Relaxed structures: Y3Ir2NiAl3

One point defect at a time was put into Y3Ir2NiAl3: Y vacancy; Ir vacancy; Al interstitial. The perfect cell has 27 atoms. Its lattice was held, and the atoms relaxed.

Y3Ir2NiAl3 (P31m), relaxed in r2SCAN:
{"group": "P31m", "cell": {"a": 6.874, "c": 4.087}, "sites": [["Al", "3c", 0, 0.7666, 0.5], ["Ir", "2b", "1/3", "2/3", 0.5], ["Ni", "1a", 0, 0, 0.0003], ["Y", "3c", 0, 0.4092, 0.9999]]}

Y3Ir2NiAl3 (P31m), relaxed in PBEsol:
{"group": "P31m", "cell": {"a": 6.907, "c": 3.973}, "sites": [["Al", "3c", 0, 0.2358, 0.5001], ["Ir", "2b", "1/3", "2/3", 0.4998], ["Ni", "1a", 0, 0, 0.9998], ["Y", "3c", 0, 0.59, 0.0002]]}

A neutral Y vacancy in Y3Ir2NiAl3 (P31m), 27-atom cell, relaxed in r2SCAN:
26
Lattice="6.874 0 4.0866 -3.437 5.9531 4.0866 -3.437 -5.9531 4.0866" pbc="T T T"
Al 0.813 -1.391 2.022
Al 0.813 1.391 2.022
Al -1.574 0 2.065
Y -1.411 -2.505 4.129
Ni -0.018 0 4.112
Y -1.411 2.505 4.129
Y 2.763 0 4.162
Ir -3.46 -1.967 6.099
Ir 3.492 -2.02 6.123
Al 0.78 -1.449 6.146
Al 0.78 1.449 6.146
Ir -3.46 1.967 6.099
Ir 3.492 2.02 6.123
Ir -0.029 -4.075 6.153
Al -1.674 0 6.178
Ir -0.029 4.075 6.153
Y 2.024 -3.529 8.137
Y 2.84 0 8.118
Y 2.024 3.529 8.137
Y -1.435 -2.423 8.167
Ni -6.79 0 8.18
Ni 0.034 0 8.151
Y -1.435 2.423 8.167
Al -1.641 0 10.136
Al 0.846 -1.361 10.227
Al 0.846 1.361 10.227

A neutral Y vacancy in Y3Ir2NiAl3 (P31m), 27-atom cell, relaxed in PBEsol:
26
Lattice="6.9069 0 3.9726 -3.4534 5.9815 3.9726 -3.4534 -5.9815 3.9726" pbc="T T T"
Al 0.837 -1.416 1.943
Al 0.837 1.416 1.943
Al -1.607 0 1.995
Y -1.418 -2.494 3.999
Ni -0.005 0 3.991
Y 2.797 0 4.024
Y -1.418 2.494 3.999
Ir -3.458 -1.985 5.943
Ir -3.458 1.985 5.943
Ir -0.028 -4.061 5.965
Ir 3.486 -2.008 5.957
Al 0.799 -1.464 5.976
Al 0.799 1.464 5.976
Ir 3.486 2.008 5.957
Ir -0.028 4.061 5.965
Al -1.719 0 6.052
Y 2.031 -3.534 7.916
Y -1.428 -2.463 7.946
Ni -6.864 0 7.948
Ni 0.034 0 7.935
Y 2.854 0 7.912
Y -1.428 2.463 7.946
Y 2.031 3.534 7.916
Al -1.705 0 9.825
Al 0.87 -1.39 9.959
Al 0.87 1.39 9.959

A neutral Ir vacancy in Y3Ir2NiAl3 (P31m), 27-atom cell, relaxed in r2SCAN:
{"group": "R3", "cell": {"a": 11.906, "c": 12.26}, "sites": [["Al", "9b", 0.0654, 0.5838, 0.8326], ["Al", "9b", 0.0739, 0.5864, 0.5003], ["Al", "9b", 0.0797, 0.5867, 0.1671], ["Ir", "3a", 0, 0, 0.4996], ["Ir", "3a", 0, 0, 0.8352], ["Ir", "9b", 0.0029, 0.3347, 0.1667], ["Ni", "9b", 0.0015, 0.6675, 0.9998], ["Y", "9b", 0.1952, 0.0577, 0.3311], ["Y", "9b", 0.1961, 0.4692, 0.3363], ["Y", "9b", 0.1963, 0.4697, 0.6656]]}

A neutral Ir vacancy in Y3Ir2NiAl3 (P31m), 27-atom cell, relaxed in PBEsol:
{"group": "R3", "cell": {"a": 11.963, "c": 11.918}, "sites": [["Al", "9b", 0.0669, 0.5833, 0.1658], ["Al", "9b", 0.0751, 0.5858, 0.8336], ["Al", "9b", 0.0799, 0.5864, 0.5005], ["Ir", "3a", 0, 0, 0.1679], ["Ir", "3a", 0, 0, 0.8336], ["Ir", "9b", 0.0023, 0.334, 0.5001], ["Ni", "9b", 0.0014, 0.6673, 0.3332], ["Y", "9b", 0.1944, 0.0573, 0.6647], ["Y", "9b", 0.1956, 0.4693, 0.6691], ["Y", "9b", 0.1964, 0.4703, 0.9991]]}

A neutral Al interstitial in Y3Ir2NiAl3 (P31m), 27-atom cell, relaxed in r2SCAN:
28
Lattice="6.874 0 4.0866 -3.437 5.9531 4.0866 -3.437 -5.9531 4.0866" pbc="T T T"
Al 0.623 -1.566 2.172
Al -1.609 0.017 2.209
Al 0.623 1.599 2.172
Y 2.864 0.017 4.005
Ni 0.09 0.017 4.082
Y -1.411 -2.508 4.208
Y -1.411 2.542 4.208
Ni 6.47 0.017 4.294
Ir 0.102 -4.283 5.9
Al -1.392 0.017 5.915
Ir 0.102 4.316 5.9
Ir 3.515 -1.881 6.122
Al 0.903 -1.406 6.075
Al 0.903 1.44 6.075
Ir 3.515 1.914 6.122
Ir -3.411 -1.63 6.389
Ir -3.411 1.663 6.389
Y 2.064 -3.417 8.059
Y -1.231 -2.596 8.089
Al -2.324 0.017 8.139
Ni 0.1 0.017 8.138
Y -1.231 2.63 8.089
Y 2.064 3.45 8.059
Y 2.846 0.017 8.207
Y -4.921 0.017 8.264
Al 0.871 -1.541 10.073
Al 0.871 1.574 10.073
Al -1.325 0.017 10.343

A neutral Al interstitial in Y3Ir2NiAl3 (P31m), 27-atom cell, relaxed in PBEsol:
28
Lattice="6.9069 0 3.9726 -3.4534 5.9815 3.9726 -3.4534 -5.9815 3.9726" pbc="T T T"
Al 0.662 -1.582 2.109
Al 0.662 1.615 2.109
Al -1.639 0.017 2.158
Ni 0.129 0.017 3.941
Y 2.898 0.017 3.921
Y -1.424 -2.53 4.055
Y -1.424 2.563 4.055
Ni 6.558 0.017 4.19
Ir 0.101 -4.277 5.734
Al -1.416 0.017 5.671
Ir 0.101 4.31 5.735
Al 0.893 -1.437 5.899
Al 0.893 1.471 5.899
Ir 3.514 -1.915 5.967
Ir 3.514 1.948 5.967
Ir -3.42 -1.643 6.193
Ir -3.42 1.676 6.193
Y 2.072 -3.443 7.883
Y -1.231 -2.597 7.866
Al -2.325 0.017 7.892
Ni 0.081 0.017 7.908
Y -1.231 2.631 7.866
Y 2.072 3.476 7.883
Y -4.901 0.017 8.044
Y 2.82 0.017 7.952
Al 0.852 -1.523 9.811
Al 0.852 1.556 9.811
Al -1.373 0.017 10.096
